Relaxed structures: Hf4InGaC2

In Hf4InGaC2, every Hf atom was replaced by Sc, Ti or Zr. Each began in the structure of Hf4InGaC2, and the atoms and the lattice relaxed within its symmetry.

Hf4InGaC2 (R-3m), relaxed in r2SCAN:
{"group": "R-3m", "cell": {"a": 3.296, "c": 42.977}, "sites": [["C", "6c", 0, 0, 0.2473], ["Ga", "3b", 0, 0, 0.5], ["Hf", "6c", 0, 0, 0.1151], ["Hf", "6c", 0, 0, 0.391], ["In", "3a", 0, 0, 0]]}

Hf4InGaC2 (R-3m), relaxed in PBEsol:
{"group": "R-3m", "cell": {"a": 3.271, "c": 42.776}, "sites": [["C", "6c", 0, 0, 0.2474], ["Ga", "3b", 0, 0, 0.5], ["Hf", "6c", 0, 0, 0.115], ["Hf", "6c", 0, 0, 0.3908], ["In", "3a", 0, 0, 0]]}

Hf4InGaC2 (R-3m), relaxed in HSE06:
{"group": "R-3m", "cell": {"a": 3.297, "c": 43.198}, "sites": [["C", "6c", 0, 0, 0.2475], ["Ga", "3b", 0, 0, 0.5], ["Hf", "6c", 0, 0, 0.1146], ["Hf", "6c", 0, 0, 0.391], ["In", "3a", 0, 0, 0]]}

Sc4InGaC2 (R-3m), relaxed in PBEsol:
{"group": "R-3m", "cell": {"a": 3.288, "c": 44.441}, "sites": [["C", "6c", 0, 0, 0.2475], ["Ga", "3b", 0, 0, 0.5], ["In", "3a", 0, 0, 0], ["Sc", "6c", 0, 0, 0.114], ["Sc", "6c", 0, 0, 0.3922]]}

Sc4InGaC2 (R-3m), relaxed in HSE06:
{"group": "R-3m", "cell": {"a": 3.317, "c": 45.047}, "sites": [["C", "6c", 0, 0, 0.2476], ["Ga", "3b", 0, 0, 0.5], ["In", "3a", 0, 0, 0], ["Sc", "6c", 0, 0, 0.1137], ["Sc", "6c", 0, 0, 0.3926]]}

Ti4InGaC2 (R-3m), relaxed in PBEsol:
{"group": "R-3m", "cell": {"a": 3.078, "c": 40.969}, "sites": [["C", "6c", 0, 0, 0.2474], ["Ga", "3b", 0, 0, 0.5], ["In", "3a", 0, 0, 0], ["Ti", "6c", 0, 0, 0.1136], ["Ti", "6c", 0, 0, 0.3922]]}

Ti4InGaC2 (R-3m), relaxed in HSE06:
{"group": "R-3m", "cell": {"a": 3.085, "c": 41.27}, "sites": [["C", "6c", 0, 0, 0.2475], ["Ga", "3b", 0, 0, 0.5], ["In", "3a", 0, 0, 0], ["Ti", "6c", 0, 0, 0.1132], ["Ti", "6c", 0, 0, 0.3924]]}

Zr4InGaC2 (R-3m), relaxed in PBEsol:
{"group": "R-3m", "cell": {"a": 3.313, "c": 43.304}, "sites": [["C", "6c", 0, 0, 0.2473], ["Ga", "3b", 0, 0, 0.5], ["In", "3a", 0, 0, 0], ["Zr", "6c", 0, 0, 0.1151], ["Zr", "6c", 0, 0, 0.3908]]}

Zr4InGaC2 (R-3m), relaxed in HSE06:
{"group": "R-3m", "cell": {"a": 3.331, "c": 43.7}, "sites": [["C", "6c", 0, 0, 0.2474], ["Ga", "3b", 0, 0, 0.5], ["In", "3a", 0, 0, 0], ["Zr", "6c", 0, 0, 0.1147], ["Zr", "6c", 0, 0, 0.391]]}

Ti4InGaC2 (R-3m), held on the lattice of Hf4InGaC2, relaxed in r2SCAN:
{"group": "R-3m", "cell": {"a": 3.296, "c": 42.981}, "sites": [["C", "6c", 0, 0, 0.2473], ["Ga", "3b", 0, 0, 0.5], ["In", "3a", 0, 0, 0], ["Ti", "6c", 0, 0, 0.1121], ["Ti", "6c", 0, 0, 0.3941]]}

Ti4InGaC2 (R-3m), held on the lattice of Hf4InGaC2, relaxed in PBEsol:
{"group": "R-3m", "cell": {"a": 3.271, "c": 42.776}, "sites": [["C", "6c", 0, 0, 0.2474], ["Ga", "3b", 0, 0, 0.5], ["In", "3a", 0, 0, 0], ["Ti", "6c", 0, 0, 0.1118], ["Ti", "6c", 0, 0, 0.394]]}

Ti4InGaC2 (R-3m), held on the lattice of Hf4InGaC2, relaxed in HSE06:
{"group": "R-3m", "cell": {"a": 3.297, "c": 43.2}, "sites": [["C", "6c", 0, 0, 0.2473], ["Ga", "3b", 0, 0, 0.5], ["In", "3a", 0, 0, 0], ["Ti", "6c", 0, 0, 0.1115], ["Ti", "6c", 0, 0, 0.3945]]}
